Relaxed structures: Ti2TaMo6

Films of Ti2TaMo6 were cut with (001) or (100) faces. Each has the bulk's composition, and bare surfaces. Indices refer to the conventional cell of the ordered crystal (C2/m). On the hexagonal axes of the simpler crystal in which Ti and Mo aren't told apart, (001) is of the type {0001} and (100) is of the type {11-20}. The in-plane lattice was held at the bulk's, and all atoms relaxed.

The (001) surface of Ti2TaMo6 (C2/m), 8.2 Å film, relaxed in r2SCAN:
27
Lattice="7.7045 0.0072 0 -3.7514 6.7296 0 0 0 20.3099" pbc="T T F"
Ti 1.388 2.365 6.512
Mo 5.115 4.377 6.771
Mo 1.327 6.6 6.771
Ta 0 0 7.424
Mo 3.884 2.136 7.505
Mo -0.029 4.433 7.505
Ti 2.575 4.388 8.171
Mo 6.423 2.186 8.259
Mo -1.224 6.674 8.259
Ti 1.266 2.157 9.215
Mo 5.153 4.391 9.218
Mo 1.32 6.641 9.218
Mo 3.851 2.137 10.155
Mo -0.012 4.404 10.155
Ta 3.896 6.639 10.155
Mo 6.39 2.157 11.092
Ti 2.573 4.384 11.095
Mo -1.233 6.63 11.092
Ti 1.264 2.154 12.139
Mo 5.12 4.363 12.051
Mo 1.311 6.597 12.051
Mo 3.868 2.109 12.805
Mo -0.046 4.405 12.805
Ta 3.839 6.542 12.886
Mo 6.429 2.172 13.539
Mo -1.239 6.671 13.539
Ti 2.451 4.176 13.798

The (001) surface of Ti2TaMo6 (C2/m), 8.2 Å film, relaxed in PBEsol:
27
Lattice="7.6512 0.0002 0 -3.7315 6.6796 0 0 0 20.3099" pbc="T T F"
Ti 1.362 2.32 6.561
Mo 5.094 4.33 6.796
Mo 1.296 6.559 6.796
Ta 3.91 6.664 7.43
Mo 3.851 2.121 7.519
Mo -0.027 4.396 7.519
Ti 2.551 4.347 8.196
Mo 6.381 2.157 8.272
Mo -1.23 6.622 8.272
Ti 1.258 2.144 9.236
Mo 5.119 4.349 9.237
Mo 1.3 6.589 9.237
Mo 3.811 2.123 10.155
Mo -0.005 4.363 10.155
Ta 3.863 6.583 10.155
Mo 6.339 2.138 11.073
Ti 2.548 4.343 11.074
Mo -1.225 6.576 11.073
Mo 5.076 4.33 12.038
Mo 1.304 6.543 12.038
Ti 1.255 2.139 12.114
Mo 3.833 2.09 12.791
Mo -0.045 4.365 12.791
Ta 3.816 6.502 12.88
Mo 6.364 2.156 13.514
Mo -1.221 6.607 13.514
Ti 2.444 4.166 13.749

The (100) surface of Ti2TaMo6 (C2/m), 7.7 Å film, relaxed in r2SCAN:
18
Lattice="13.2827 0 0 0 2.7675 0 0 0 19.4717" pbc="T T F"
Ti 0 1.757 6.645
Mo 4.275 1.712 6.652
Mo 9.007 1.712 6.652
Ta 6.641 2.735 7.655
Mo 2.161 2.676 7.84
Mo 11.121 2.676 7.84
Mo 4.395 0.853 9.015
Mo 8.887 0.853 9.015
Ti 0 0.756 9.138
Ti 6.641 1.772 10.334
Mo 2.246 1.675 10.457
Mo 11.037 1.675 10.457
Mo 4.48 2.62 11.632
Mo 8.803 2.62 11.632
Ta 0 2.561 11.817
Mo 2.366 0.817 12.819
Ti 6.641 0.771 12.827
Mo 10.917 0.817 12.819

The (100) surface of Ti2TaMo6 (C2/m), 7.7 Å film, relaxed in PBEsol:
18
Lattice="13.1977 0 0 0 2.7467 0 0 0 19.4717" pbc="T T F"
Ti 0 1.749 6.673
Mo 4.251 1.7 6.674
Mo 8.946 1.7 6.674
Ta 6.599 2.705 7.668
Mo 2.148 2.658 7.855
Mo 11.05 2.658 7.855
Mo 4.369 0.841 9.029
Mo 8.828 0.841 9.029
Ti 0 0.754 9.144
Ti 6.599 1.756 10.328
Mo 2.23 1.668 10.442
Mo 10.968 1.668 10.442
Mo 4.451 2.598 11.617
Mo 8.747 2.598 11.617
Ta 0 2.551 11.803
Mo 2.347 0.809 12.798
Ti 6.599 0.76 12.798
Mo 10.85 0.809 12.798
